Relaxed structures: FeCo3Ni3Ge

In FeCo3Ni3Ge, one Fe atom in 4 was replaced by Al, Cr or Mn. All runs used one cell of 32 atoms, in which the atoms and the lattice relaxed.

Al substituting for Fe in FeCo3Ni3Ge (P4mm), 1 in 4, spin-polarized, relaxed in PBEsol:
{"group": "I4mm", "cell": {"a": 7.033, "c": 13.962}, "sites": [["Al", "2a", 0, 0, 0.2512], ["Co", "8c", 0.2475, 0.2475, 0.7486], ["Co", "8d", 0, 0.2495, 0.6276], ["Co", "8d", 0, 0.252, 0.127], ["Fe", "2a", 0, 0, 0.7484], ["Fe", "4b", 0, 0.5, 0.2478], ["Ge", "2a", 0, 0, 0.0009], ["Ge", "2a", 0, 0, 0.5002], ["Ge", "4b", 0, 0.5, 0.0009], ["Ni", "8c", 0.2499, 0.2499, 0.5007], ["Ni", "8d", 0, 0.2497, 0.873], ["Ni", "8d", 0, 0.2523, 0.3737]]}

Cr substituting for Fe in FeCo3Ni3Ge (P4mm), 1 in 4, spin-polarized, relaxed in PBEsol (doubtful):
{"group": "I4mm", "cell": {"a": 7.009, "c": 13.955}, "sites": [["Co", "8c", 0.2481, 0.2481, 0.2493], ["Co", "8d", 0, 0.2479, 0.1287], ["Co", "8d", 0, 0.2515, 0.6281], ["Cr", "2a", 0, 0, 0.2443], ["Fe", "2a", 0, 0, 0.7467], ["Fe", "4b", 0, 0.5, 0.2483], ["Ge", "2a", 0, 0, 0.0008], ["Ge", "2a", 0, 0, 0.5023], ["Ge", "4b", 0, 0.5, 0.0005], ["Ni", "8c", 0.2495, 0.2495, 0.0007], ["Ni", "8d", 0, 0.2483, 0.373], ["Ni", "8d", 0, 0.2498, 0.8724]]}

Mn substituting for Fe in FeCo3Ni3Ge (P4mm), 1 in 4, spin-polarized, relaxed in PBEsol:
{"group": "I4mm", "cell": {"a": 7.025, "c": 13.909}, "sites": [["Co", "8c", 0.2494, 0.2494, 0.7492], ["Co", "8d", 0, 0.2496, 0.6277], ["Co", "8d", 0, 0.2503, 0.1276], ["Fe", "2a", 0, 0, 0.748], ["Fe", "4b", 0, 0.5, 0.2479], ["Ge", "2a", 0, 0, 0.0016], ["Ge", "2a", 0, 0, 0.5003], ["Ge", "4b", 0, 0.5, 0.001], ["Mn", "2a", 0, 0, 0.2474], ["Ni", "8c", 0.2499, 0.2499, 0.5008], ["Ni", "8d", 0, 0.2499, 0.8731], ["Ni", "8d", 0, 0.25, 0.3728]]}
